Relaxed structures from a DFT study of C on Hf's site in HfO2 (Pca21)

They can include metastable forms and reference structures, such as a clean host or a free molecule. Learned potentials proposed many of the starting structures, and made any amorphous part.

A periodic cell (CHf31O64), relaxed in HSE06:
96
Lattice="10.4923 0 0 5.2462 -10.0601 0 5.2462 0 -10.1175" pbc="T T T"
Hf 13.388 -6.094 -10.064
Hf 15.931 -3.839 -10.1
Hf 13.313 -1.136 -10.102
C 11.077 -7.718 -9.99
Hf 18.471 -6.212 -10.022
O 14.516 -9.88 -8.872
O 11.832 -0.217 -8.886
O 19.633 -9.914 -8.803
O 11.9 -5.231 -8.82
O 17.141 -5.234 -8.823
O 14.54 -4.871 -8.834
O 9.271 -4.827 -8.842
O 6.698 -0.256 -8.775
O 11.109 -7.797 -8.708
O 16.448 -7.887 -8.327
O 13.801 -7.226 -8.316
O 5.943 -2.871 -8.292
O 11.196 -2.881 -8.32
O 8.591 -2.186 -8.285
O 13.838 -2.235 -8.321
O 8.558 -7.16 -8.236
Hf 5.068 -1.101 -7.667
Hf 12.974 -8.974 -7.624
Hf 18.207 -8.932 -7.629
Hf 7.672 -3.821 -7.57
Hf 10.321 -1.194 -7.615
Hf 15.563 -6.245 -7.538
Hf 10.256 -6.108 -7.511
Hf 12.934 -3.841 -7.55
O 14.33 -9.875 -6.36
O 11.727 -0.205 -6.368
O 9.105 -9.846 -6.301
O 6.427 -5.223 -6.3
O 11.659 -5.188 -6.272
O 14.288 -4.874 -6.306
O 9.055 -4.845 -6.31
O 6.456 -0.168 -6.317
O 12.33 -7.837 -5.927
O 7.149 -7.898 -5.77
O 9.771 -7.207 -5.784
O 15.006 -7.222 -5.751
O 7.161 -2.869 -5.76
O 12.399 -2.858 -5.765
O 4.538 -2.171 -5.807
O 9.799 -2.167 -5.784
Hf 10.659 -8.902 -5.056
Hf 15.923 -8.918 -5.082
Hf 5.395 -3.834 -5.066
Hf 8.052 -1.185 -5.054
Hf 13.309 -1.188 -5.082
Hf 8.021 -6.243 -5.033
Hf 13.253 -6.229 -5.041
Hf 10.655 -3.814 -4.98
O 11.894 -0.192 -3.87
O 9.257 -9.885 -3.778
O 14.523 -9.871 -3.839
O 6.642 -5.232 -3.782
O 11.917 -5.225 -3.759
O 9.277 -4.882 -3.784
O 14.532 -4.848 -3.791
O 6.647 -0.206 -3.803
O 11.215 -7.875 -3.287
O 3.33 -2.201 -3.269
O 8.604 -2.222 -3.303
O 5.966 -7.916 -3.23
O 8.55 -7.231 -3.205
O 13.856 -7.216 -3.212
O 5.95 -2.873 -3.244
O 11.209 -2.88 -3.184
Hf 7.665 -9.006 -2.565
Hf 5.124 -6.188 -2.603
Hf 12.96 -8.93 -2.528
Hf 10.316 -6.222 -2.528
Hf 12.955 -3.876 -2.484
Hf 7.705 -3.841 -2.526
Hf 5.064 -1.193 -2.513
Hf 10.327 -1.125 -2.454
O 14.209 -10.02 -1.38
O 1.387 -0.349 -1.381
O 9.114 -4.802 -1.255
O 6.408 -0.168 -1.278
O 9.091 -9.824 -1.248
O 6.491 -5.276 -1.247
O 11.696 -5.263 -1.232
O 3.862 -5.018 -1.246
O 12.465 -7.897 -0.705
O 9.722 -7.214 -0.726
O 7.158 -2.872 -0.734
O 4.514 -2.211 -0.749
O 9.815 -2.179 -0.695
O 1.973 -2.954 -0.648
O 6.959 -7.886 -0.499
O 4.814 -7.326 -0.513
Hf 10.654 -8.907 -0.006
Hf 5.434 -3.854 0.001
Hf 2.733 -1.141 -0.005

A periodic cell (CHf31O64, charge -1, net moment 1 μB), relaxed in HSE06:
96
Lattice="10.4923 0 0 5.2462 -10.0601 0 5.2462 0 -10.1175" pbc="T T T"
Hf 13.294 -6.15 -10.058
Hf 15.911 -3.867 -10.096
Hf 10.681 -3.833 -10.101
Hf 13.312 -1.132 -10.101
C 11.246 -7.493 -10.008
Hf 18.52 -6.223 -10.032
O 14.502 -9.871 -8.875
O 11.83 -0.21 -8.886
O 19.63 -9.922 -8.795
O 11.919 -5.15 -8.79
O 17.166 -5.248 -8.832
O 14.545 -4.889 -8.831
O 9.294 -4.834 -8.834
O 6.691 -0.289 -8.77
O 11.194 -7.762 -8.677
O 16.451 -7.89 -8.322
O 13.809 -7.233 -8.303
O 5.935 -2.89 -8.287
O 11.204 -2.843 -8.312
O 8.593 -2.198 -8.289
O 13.846 -2.24 -8.334
O 8.579 -7.173 -8.247
Hf 5.066 -1.111 -7.666
Hf 12.934 -8.962 -7.64
Hf 18.21 -8.933 -7.633
Hf 15.559 -6.242 -7.554
Hf 7.675 -3.833 -7.575
Hf 10.307 -1.177 -7.614
Hf 10.291 -6.138 -7.532
Hf 12.95 -3.829 -7.539
O 14.313 -9.869 -6.363
O 11.718 -0.199 -6.365
O 9.095 -9.851 -6.294
O 6.427 -5.223 -6.303
O 11.664 -5.195 -6.266
O 14.291 -4.872 -6.297
O 9.057 -4.847 -6.307
O 6.438 -0.165 -6.313
O 12.335 -7.842 -5.909
O 7.151 -7.892 -5.782
O 9.776 -7.209 -5.79
O 15.006 -7.216 -5.751
O 7.156 -2.864 -5.77
O 12.395 -2.855 -5.753
O 4.528 -2.179 -5.806
O 9.796 -2.163 -5.784
Hf 15.921 -8.909 -5.081
Hf 5.396 -3.839 -5.062
Hf 8.047 -1.181 -5.059
Hf 13.304 -1.182 -5.066
Hf 10.651 -8.898 -5.044
Hf 8.026 -6.24 -5.036
Hf 13.255 -6.226 -5.034
Hf 10.648 -3.824 -4.989
O 11.89 -0.18 -3.865
O 9.262 -9.891 -3.773
O 14.523 -9.867 -3.841
O 6.647 -5.232 -3.781
O 11.913 -5.223 -3.759
O 9.275 -4.88 -3.78
O 14.53 -4.846 -3.784
O 6.652 -0.201 -3.801
O 11.212 -7.876 -3.278
O 5.945 -2.865 -3.255
O 3.321 -2.199 -3.261
O 8.593 -2.219 -3.313
O 5.96 -7.903 -3.241
O 8.555 -7.242 -3.225
O 13.847 -7.211 -3.205
O 11.197 -2.88 -3.194
Hf 5.117 -6.19 -2.566
Hf 7.64 -8.989 -2.526
Hf 12.96 -8.926 -2.523
Hf 10.301 -6.227 -2.509
Hf 12.942 -3.876 -2.48
Hf 7.703 -3.843 -2.517
Hf 5.062 -1.188 -2.51
Hf 10.315 -1.138 -2.46
O 14.202 -10.033 -1.385
O 1.385 -0.401 -1.395
O 6.47 -5.214 -1.26
O 9.077 -4.826 -1.25
O 6.402 -0.157 -1.278
O 9.092 -9.837 -1.249
O 11.688 -5.262 -1.236
O 3.841 -4.972 -1.247
O 12.482 -7.898 -0.701
O 9.749 -7.211 -0.722
O 7.146 -2.841 -0.742
O 4.511 -2.199 -0.743
O 9.803 -2.202 -0.706
O 7.076 -7.969 -0.577
O 4.88 -7.232 -0.556
O 1.961 -2.961 -0.642
Hf 10.646 -8.894 -0.008
Hf 2.725 -1.151 -0.009

A periodic cell (CHf31O64, charge -2), relaxed in HSE06:
96
Lattice="10.4923 0 0 5.2462 -10.0601 0 5.2462 0 -10.1175" pbc="T T T"
Hf 18.477 -6.188 -10.095
Hf 15.924 -3.831 -10.101
Hf 13.34 -6.104 -10.047
C 10.788 -7.304 -9.873
O 14.502 -9.88 -8.912
O 19.622 -9.918 -8.858
O 9.263 -4.848 -8.905
O 11.824 -0.224 -8.915
O 11.931 -5.18 -8.824
O 17.142 -5.238 -8.848
O 14.549 -4.882 -8.848
O 6.701 -0.261 -8.811
O 16.419 -7.921 -8.312
O 5.96 -2.881 -8.295
O 11.203 -2.874 -8.322
O 8.596 -2.204 -8.327
O 13.854 -2.243 -8.343
O 8.518 -7.174 -8.249
O 13.752 -7.204 -8.224
Hf 18.221 -8.953 -7.663
Hf 5.094 -1.077 -7.707
Hf 12.919 -8.977 -7.569
Hf 10.344 -6.346 -7.623
Hf 15.571 -6.248 -7.559
Hf 7.728 -3.87 -7.597
Hf 12.955 -3.853 -7.562
Hf 10.306 -1.191 -7.645
O 11.078 -8.183 -7.358
O 9.12 -9.882 -6.353
O 14.384 -9.896 -6.377
O 9.109 -4.876 -6.359
O 11.75 -0.236 -6.403
O 6.471 -5.253 -6.334
O 11.733 -5.309 -6.304
O 14.348 -4.855 -6.334
O 6.545 -0.343 -6.303
O 7.195 -7.94 -5.767
O 12.406 -2.911 -5.772
O 4.547 -2.186 -5.824
O 9.808 -2.205 -5.811
O 15.089 -7.177 -5.733
O 7.211 -2.939 -5.747
O 9.778 -7.119 -5.549
O 12.629 -8.053 -5.448
Hf 10.735 -8.857 -5.186
Hf 15.928 -8.927 -5.119
Hf 8.027 -6.229 -5.053
Hf 10.649 -3.907 -5.064
Hf 5.423 -3.845 -5.104
Hf 8.067 -1.205 -5.069
Hf 13.321 -1.202 -5.131
Hf 13.295 -6.218 -5.026
O 9.248 -9.865 -3.856
O 14.533 -9.876 -3.863
O 11.882 -0.221 -3.921
O 6.63 -5.223 -3.799
O 11.894 -5.24 -3.775
O 9.254 -4.861 -3.793
O 14.525 -4.834 -3.825
O 6.629 -0.234 -3.812
O 5.956 -7.926 -3.259
O 5.928 -2.869 -3.265
O 3.312 -2.175 -3.287
O 8.581 -2.207 -3.281
O 11.134 -7.923 -3.197
O 11.176 -2.882 -3.235
O 8.471 -7.179 -3.108
O 13.841 -7.161 -3.142
Hf 7.679 -9.023 -2.658
Hf 12.928 -8.908 -2.589
Hf 5.111 -6.187 -2.612
Hf 5.068 -1.161 -2.57
Hf 10.274 -6.239 -2.533
Hf 7.688 -3.839 -2.534
Hf 12.919 -3.85 -2.528
Hf 10.319 -1.123 -2.483
O 14.17 -10.026 -1.432
O 1.386 -0.296 -1.422
O 9.08 -9.793 -1.299
O 6.451 -5.236 -1.26
O 3.83 -4.921 -1.301
O 9.085 -4.798 -1.255
O 6.396 -0.175 -1.299
O 11.672 -5.254 -1.249
O 4.518 -2.169 -0.765
O 12.428 -7.897 -0.708
O 4.631 -7.238 -0.666
O 9.686 -7.21 -0.674
O 1.947 -2.92 -0.695
O 7.152 -2.862 -0.745
O 9.824 -2.164 -0.707
O 6.711 -7.698 -0.203
Hf 10.652 -8.908 -0.033
Hf 5.398 -3.833 -0.003
Hf 2.729 -1.113 -0.04
Hf 8.061 -1.131 -0.022

A periodic cell (CHf31O64, charge -3, net moment 1 μB), relaxed in HSE06:
96
Lattice="10.4923 0 0 5.2462 -10.0601 0 5.2462 0 -10.1175" pbc="T T T"
C 11.138 -7.406 -10.076
Hf 18.551 -6.212 -10.1
Hf 15.888 -3.874 -10.094
Hf 10.644 -3.804 -10.096
Hf 13.169 -6.196 -10.036
O 14.5 -9.88 -8.901
O 17.174 -5.261 -8.86
O 9.3 -4.869 -8.891
O 11.829 -0.207 -8.903
O 19.626 -9.93 -8.842
O 11.928 -5.09 -8.773
O 14.538 -4.909 -8.836
O 6.696 -0.272 -8.791
O 13.864 -2.241 -8.354
O 16.419 -7.909 -8.31
O 8.602 -7.198 -8.291
O 5.947 -2.898 -8.286
O 11.212 -2.827 -8.303
O 8.6 -2.217 -8.321
O 13.687 -7.236 -8.249
Hf 18.227 -8.942 -7.667
Hf 5.085 -1.087 -7.691
Hf 12.891 -8.988 -7.55
Hf 10.388 -6.325 -7.59
Hf 15.553 -6.238 -7.576
Hf 7.719 -3.879 -7.605
Hf 10.302 -1.172 -7.632
Hf 12.978 -3.825 -7.541
O 11.058 -8.18 -7.323
O 14.36 -9.897 -6.367
O 9.114 -4.876 -6.363
O 11.743 -0.223 -6.387
O 9.105 -9.874 -6.34
O 11.738 -5.305 -6.279
O 6.454 -5.248 -6.342
O 14.342 -4.854 -6.317
O 6.52 -0.342 -6.278
O 7.192 -7.912 -5.809
O 15.058 -7.186 -5.766
O 7.206 -2.935 -5.758
O 4.526 -2.186 -5.821
O 9.802 -2.195 -5.795
O 12.402 -2.891 -5.749
O 9.789 -7.091 -5.557
O 12.613 -8.046 -5.42
Hf 10.714 -8.849 -5.157
Hf 15.927 -8.91 -5.119
Hf 5.419 -3.836 -5.092
Hf 8.054 -1.202 -5.056
Hf 13.311 -1.17 -5.085
Hf 8.025 -6.225 -5.044
Hf 13.291 -6.214 -5.002
Hf 10.65 -3.896 -5.047
O 14.528 -9.864 -3.861
O 11.876 -0.175 -3.888
O 9.257 -9.864 -3.839
O 6.639 -5.202 -3.794
O 11.891 -5.226 -3.766
O 9.251 -4.84 -3.783
O 14.52 -4.822 -3.814
O 6.632 -0.22 -3.797
O 5.933 -7.881 -3.33
O 5.922 -2.845 -3.275
O 3.301 -2.171 -3.268
O 8.566 -2.199 -3.281
O 11.133 -7.911 -3.174
O 8.485 -7.186 -3.171
O 11.167 -2.873 -3.237
O 13.83 -7.144 -3.124
Hf 12.926 -8.897 -2.578
Hf 5.106 -6.17 -2.583
Hf 5.055 -1.139 -2.56
Hf 7.606 -8.952 -2.547
Hf 10.246 -6.237 -2.498
Hf 7.684 -3.836 -2.511
Hf 12.905 -3.846 -2.505
Hf 10.303 -1.134 -2.484
O 14.171 -10.027 -1.428
O 1.37 -0.389 -1.413
O 9.073 -9.808 -1.287
O 6.415 -5.155 -1.264
O 11.658 -5.249 -1.251
O 3.808 -4.885 -1.29
O 6.389 -0.154 -1.291
O 9.022 -4.835 -1.236
O 6.978 -7.873 -0.755
O 4.506 -2.159 -0.754
O 12.459 -7.903 -0.691
O 4.779 -7.17 -0.709
O 9.711 -7.198 -0.671
O 1.932 -2.938 -0.666
O 7.133 -2.82 -0.742
O 9.797 -2.2 -0.72
Hf 10.632 -8.886 -0.032
Hf 2.723 -1.129 -0.034
Hf 8.057 -1.119 -0.018

A periodic cell (CHf31O64, charge -4, net moment 2 μB), relaxed in HSE06:
96
Lattice="10.4923 0 0 5.2462 -10.0601 0 5.2462 0 -10.1175" pbc="T T T"
Hf 13.187 -6.259 -10.115
Hf 10.638 -3.909 -10.097
Hf 15.881 -3.889 -10.102
Hf 18.549 -6.198 -10.046
C 10.452 -6.852 -9.851
O 14.491 -9.872 -8.909
O 17.107 -5.265 -8.86
O 11.813 -0.228 -8.907
O 19.6 -9.911 -8.845
O 11.951 -5.119 -8.812
O 14.528 -4.887 -8.839
O 9.156 -4.688 -8.835
O 6.676 -0.266 -8.808
O 13.844 -2.227 -8.351
O 16.382 -7.94 -8.289
O 13.691 -7.232 -8.278
O 5.924 -2.881 -8.297
O 11.19 -2.86 -8.292
O 8.451 -7.133 -8.169
O 8.547 -2.141 -8.246
Hf 18.194 -8.951 -7.654
Hf 5.071 -1.07 -7.703
Hf 12.888 -8.982 -7.576
Hf 10.316 -6.312 -7.63
Hf 15.538 -6.235 -7.596
Hf 7.674 -3.85 -7.593
Hf 12.969 -3.84 -7.564
Hf 10.292 -1.186 -7.638
O 11.068 -8.144 -7.435
O 14.361 -9.891 -6.367
O 11.742 -0.229 -6.391
O 9.103 -9.868 -6.34
O 11.723 -5.291 -6.307
O 6.433 -5.233 -6.35
O 9.091 -4.854 -6.336
O 14.329 -4.859 -6.323
O 6.507 -0.323 -6.287
O 7.182 -7.924 -5.791
O 15.055 -7.187 -5.772
O 4.528 -2.186 -5.828
O 9.814 -2.185 -5.779
O 7.193 -2.915 -5.729
O 12.413 -2.891 -5.749
O 9.791 -7.115 -5.598
O 12.592 -8.036 -5.481
Hf 10.711 -8.856 -5.157
Hf 15.933 -8.918 -5.117
Hf 8.041 -6.231 -5.063
Hf 10.658 -3.895 -5.062
Hf 5.412 -3.837 -5.092
Hf 8.061 -1.19 -5.058
Hf 13.313 -1.171 -5.072
Hf 13.287 -6.221 -5.03
O 14.533 -9.859 -3.853
O 11.872 -0.194 -3.888
O 9.301 -9.895 -3.845
O 6.652 -5.213 -3.817
O 11.904 -5.233 -3.777
O 9.27 -4.835 -3.787
O 14.529 -4.838 -3.814
O 6.657 -0.222 -3.79
O 5.948 -7.885 -3.342
O 5.93 -2.865 -3.271
O 3.317 -2.187 -3.265
O 8.58 -2.199 -3.285
O 11.162 -7.918 -3.191
O 8.555 -7.193 -3.241
O 13.836 -7.166 -3.172
O 11.185 -2.888 -3.224
Hf 12.947 -8.904 -2.558
Hf 5.115 -6.2 -2.61
Hf 7.65 -8.91 -2.507
Hf 10.285 -6.233 -2.518
Hf 12.92 -3.857 -2.493
Hf 7.695 -3.843 -2.527
Hf 5.071 -1.163 -2.54
Hf 10.33 -1.132 -2.487
O 14.186 -10.048 -1.423
O 1.398 -0.407 -1.414
O 9.132 -9.852 -1.297
O 6.44 -5.188 -1.318
O 11.691 -5.236 -1.264
O 3.84 -4.916 -1.277
O 9.037 -4.857 -1.257
O 6.418 -0.168 -1.286
O 7.305 -7.859 -0.876
O 4.624 -7.326 -0.8
O 12.464 -7.905 -0.668
O 9.831 -7.151 -0.661
O 1.943 -2.949 -0.651
O 7.133 -2.85 -0.746
O 4.514 -2.203 -0.732
O 9.798 -2.21 -0.721
Hf 10.641 -8.89 -0.031
Hf 2.735 -1.134 -0.03
Hf 8.047 -1.14 -0.024

A periodic cell (CHf31O64, charge +1, net moment 1 μB), relaxed in HSE06:
96
Lattice="10.4923 0 0 5.2462 -10.0601 0 5.2462 0 -10.1175" pbc="T T T"
Hf 13.383 -6.083 -10.067
C 11.086 -7.715 -10.004
Hf 18.468 -6.224 -10.032
O 14.529 -9.884 -8.867
O 11.877 -0.184 -8.879
O 19.665 -10 -8.818
O 17.136 -5.251 -8.831
O 11.893 -5.224 -8.819
O 9.27 -4.849 -8.837
O 14.512 -4.816 -8.836
O 6.706 -0.269 -8.752
O 11.107 -7.812 -8.718
O 11.215 -2.857 -8.354
O 16.425 -7.878 -8.309
O 8.573 -7.208 -8.26
O 13.798 -7.21 -8.32
O 5.938 -2.911 -8.287
O 8.595 -2.201 -8.293
O 13.826 -2.082 -8.281
Hf 12.984 -8.961 -7.617
Hf 18.142 -8.884 -7.568
Hf 7.688 -3.845 -7.573
Hf 12.922 -3.815 -7.551
Hf 5.174 -1.182 -7.593
Hf 10.319 -1.195 -7.609
Hf 15.542 -6.217 -7.541
Hf 10.27 -6.121 -7.509
O 11.697 -0.19 -6.351
O 14.321 -9.873 -6.347
O 9.105 -9.848 -6.337
O 6.432 -5.227 -6.302
O 11.667 -5.156 -6.294
O 9.058 -4.856 -6.312
O 14.284 -4.858 -6.308
O 6.474 -0.162 -6.289
O 12.315 -7.817 -5.949
O 7.135 -7.898 -5.771
O 9.765 -7.208 -5.787
O 15.001 -7.214 -5.756
O 7.154 -2.861 -5.782
O 12.396 -2.838 -5.78
O 4.557 -2.171 -5.788
O 9.794 -2.171 -5.792
Hf 10.656 -8.895 -5.051
Hf 15.895 -8.915 -5.056
Hf 5.399 -3.85 -5.058
Hf 13.305 -1.171 -5.092
Hf 8.027 -6.239 -5.029
Hf 13.253 -6.223 -5.043
Hf 10.658 -3.809 -4.977
Hf 8.055 -1.192 -5.038
O 11.893 -0.194 -3.865
O 9.252 -9.882 -3.793
O 14.521 -9.882 -3.813
O 6.639 -5.241 -3.787
O 11.914 -5.221 -3.769
O 9.273 -4.884 -3.791
O 14.53 -4.852 -3.789
O 6.644 -0.208 -3.794
O 11.217 -7.881 -3.288
O 3.326 -2.201 -3.283
O 8.602 -2.227 -3.293
O 5.965 -7.919 -3.228
O 8.552 -7.236 -3.212
O 13.852 -7.225 -3.223
O 5.957 -2.88 -3.25
O 11.208 -2.879 -3.183
Hf 7.663 -9.008 -2.561
Hf 5.12 -6.197 -2.599
Hf 12.956 -8.931 -2.526
Hf 10.315 -6.229 -2.53
Hf 7.708 -3.863 -2.543
Hf 12.959 -3.876 -2.491
Hf 5.053 -1.201 -2.531
Hf 10.332 -1.132 -2.437
O 1.385 -0.349 -1.368
O 14.2 -10.018 -1.348
O 9.098 -9.827 -1.25
O 6.489 -5.283 -1.252
O 9.121 -4.808 -1.265
O 6.404 -0.199 -1.271
O 11.704 -5.271 -1.242
O 3.86 -5.023 -1.244
O 4.511 -2.222 -0.762
O 12.458 -7.906 -0.708
O 9.726 -7.21 -0.718
O 1.968 -2.952 -0.653
O 7.153 -2.906 -0.744
O 9.791 -2.197 -0.694
O 6.971 -7.879 -0.509
O 4.816 -7.33 -0.527
Hf 8.003 -1.192 -0.06
Hf 10.657 -8.904 -0.006
Hf 5.411 -3.878 -0.008
Hf 10.691 -3.853 -0.009
Hf 2.745 -1.147 -0.008

A periodic cell (CHf31O64, charge -4), relaxed in HSE06:
96
Lattice="10.4923 0 0 5.2462 -10.0601 0 5.2462 0 -10.1175" pbc="T T T"
Hf 13.094 -6.321 -10.083
Hf 15.869 -3.914 -10.105
Hf 10.637 -3.819 -10.089
Hf 18.68 -6.271 -9.973
C 10.619 -6.906 -9.828
O 14.475 -9.857 -8.917
O 17.129 -5.282 -8.877
O 11.809 -0.226 -8.91
O 19.6 -9.902 -8.843
O 11.903 -5.081 -8.812
O 14.511 -4.885 -8.831
O 9.184 -4.678 -8.818
O 6.66 -0.277 -8.812
O 13.841 -2.218 -8.351
O 16.38 -7.945 -8.282
O 13.69 -7.229 -8.268
O 5.917 -2.893 -8.293
O 11.193 -2.822 -8.295
O 8.545 -2.141 -8.255
O 8.459 -7.137 -8.108
Hf 5.064 -1.079 -7.701
Hf 12.861 -8.968 -7.587
Hf 18.182 -8.959 -7.64
O 11.07 -8.08 -7.573
Hf 10.316 -6.24 -7.603
Hf 15.54 -6.23 -7.608
Hf 7.664 -3.851 -7.604
Hf 12.969 -3.839 -7.57
Hf 10.275 -1.163 -7.638
O 14.342 -9.884 -6.368
O 11.732 -0.226 -6.397
O 9.1 -9.869 -6.336
O 11.73 -5.269 -6.301
O 6.432 -5.233 -6.347
O 14.328 -4.852 -6.315
O 9.087 -4.84 -6.322
O 6.485 -0.293 -6.291
O 7.181 -7.933 -5.782
O 15.049 -7.187 -5.777
O 12.41 -2.886 -5.758
O 4.53 -2.189 -5.827
O 9.809 -2.176 -5.775
O 7.181 -2.906 -5.741
O 9.808 -7.116 -5.618
O 12.554 -8.015 -5.517
Hf 10.695 -8.858 -5.133
Hf 15.921 -8.917 -5.123
Hf 8.05 -6.24 -5.066
Hf 5.411 -3.838 -5.089
Hf 8.055 -1.19 -5.062
Hf 13.306 -1.188 -5.075
Hf 13.289 -6.218 -5.028
Hf 10.66 -3.882 -5.043
O 9.3 -9.906 -3.851
O 14.521 -9.863 -3.855
O 11.856 -0.215 -3.907
O 6.66 -5.226 -3.798
O 11.914 -5.234 -3.781
O 14.544 -4.851 -3.803
O 9.271 -4.835 -3.776
O 6.653 -0.222 -3.795
O 5.947 -7.89 -3.361
O 8.569 -7.216 -3.287
O 5.928 -2.874 -3.266
O 3.316 -2.197 -3.266
O 8.57 -2.207 -3.287
O 11.164 -7.922 -3.184
O 13.849 -7.177 -3.163
O 11.19 -2.887 -3.227
Hf 7.669 -8.936 -2.558
Hf 12.947 -8.906 -2.551
Hf 5.138 -6.203 -2.62
Hf 10.269 -6.236 -2.493
Hf 12.914 -3.877 -2.464
Hf 7.697 -3.848 -2.509
Hf 5.072 -1.163 -2.548
Hf 10.328 -1.138 -2.494
O 14.206 -10.032 -1.417
O 1.395 -0.416 -1.432
O 9.14 -9.863 -1.314
O 6.38 -5.186 -1.268
O 11.641 -5.197 -1.293
O 6.427 -0.17 -1.291
O 3.841 -4.946 -1.249
O 8.981 -4.89 -1.245
O 7.362 -7.898 -0.964
O 12.492 -7.913 -0.653
O 4.721 -7.321 -0.74
O 9.836 -7.16 -0.655
O 7.124 -2.832 -0.744
O 4.502 -2.18 -0.741
O 9.785 -2.227 -0.733
O 1.943 -2.945 -0.641
Hf 10.643 -8.884 -0.037
Hf 2.718 -1.12 -0.041
Hf 8.056 -1.124 -0.024

A periodic cell (CHf31O64, charge +4), relaxed in DD-RSH-CAM:
96
Lattice="10.4923 0 0 5.2462 -10.0601 0 5.2462 0 -10.1175" pbc="T T T"
Hf 10.572 -3.919 -10.106
Hf 15.886 -3.828 -10.115
Hf 13.222 -1.335 -10.116
Hf 18.353 -6.202 -9.988
Hf 13.224 -5.994 -9.973
O 19.849 -9.601 -9.15
O 14.611 -9.938 -8.872
O 11.978 -0.142 -8.88
O 17.067 -5.18 -8.824
O 9.178 -4.813 -8.845
O 14.464 -4.787 -8.818
O 6.742 -0.19 -8.811
O 11.792 -5.239 -8.747
O 16.455 -7.804 -8.433
O 11.223 -2.83 -8.391
O 13.794 -7.206 -8.341
O 5.94 -2.828 -8.316
O 8.601 -2.173 -8.289
O 13.841 -2.053 -8.305
O 8.596 -7.156 -8.228
Hf 13.116 -9.032 -7.661
Hf 7.656 -3.795 -7.569
Hf 12.92 -3.772 -7.55
Hf 5.195 -1.103 -7.648
Hf 18.094 -8.791 -7.537
Hf 15.516 -6.204 -7.54
Hf 10.335 -1.236 -7.538
Hf 10.196 -6.055 -7.433
O 11.455 -7.815 -7.201
O 9.106 -9.82 -6.487
O 11.687 -0.126 -6.36
O 14.339 -9.877 -6.278
O 6.407 -5.185 -6.305
O 9.061 -4.785 -6.296
O 14.298 -4.79 -6.305
O 6.512 -0.181 -6.314
O 11.694 -5.135 -6.244
O 12.278 -7.773 -6.024
O 17.553 -7.84 -5.795
O 14.93 -7.21 -5.787
O 7.16 -2.848 -5.759
O 12.356 -2.78 -5.836
O 4.563 -2.113 -5.843
O 9.701 -7.119 -5.676
O 9.782 -2.151 -5.747
Hf 10.585 -8.892 -5.145
Hf 5.407 -3.786 -5.07
Hf 13.3 -1.152 -5.147
Hf 15.87 -8.89 -5.012
Hf 7.983 -6.192 -5.021
Hf 13.303 -6.064 -5.018
Hf 10.659 -3.793 -4.982
Hf 8.03 -1.188 -5
O 9.248 -9.873 -3.886
O 11.885 -0.195 -3.89
O 9.259 -4.815 -3.784
O 14.529 -4.831 -3.789
O 6.601 -0.144 -3.836
O 14.504 -9.881 -3.711
O 6.621 -5.222 -3.748
O 11.913 -5.167 -3.732
O 11.24 -7.824 -3.389
O 3.344 -2.206 -3.354
O 8.6 -7.214 -3.294
O 13.869 -7.231 -3.309
O 5.999 -2.868 -3.266
O 6.008 -7.914 -3.189
O 11.239 -2.842 -3.194
O 8.596 -2.176 -3.203
Hf 7.765 -8.992 -2.614
Hf 12.864 -8.845 -2.62
Hf 5.118 -6.203 -2.621
Hf 10.293 -6.17 -2.613
Hf 5.063 -1.219 -2.586
Hf 7.714 -3.847 -2.532
Hf 12.978 -3.839 -2.454
Hf 10.436 -1.147 -2.496
O 1.432 -0.271 -1.38
O 9.226 -9.956 -1.314
O 6.549 -0.292 -1.304
O 14.332 -9.716 -1.162
O 6.382 -5.371 -1.181
O 11.611 -5.267 -1.213
O 3.795 -5.161 -1.237
O 9.071 -4.869 -1.247
O 4.469 -2.333 -0.862
O 12.331 -7.87 -0.802
O 8.122 -7.793 -0.817
O 9.513 -7.403 -0.794
O 7.156 -3.008 -0.676
O 1.916 -2.925 -0.672
O 9.777 -2.102 -0.713
O 4.66 -7.844 -0.328
C 14.766 -8.996 -0.155
Hf 10.749 -9.05 -0.014
Hf 2.768 -1.156 -0.035
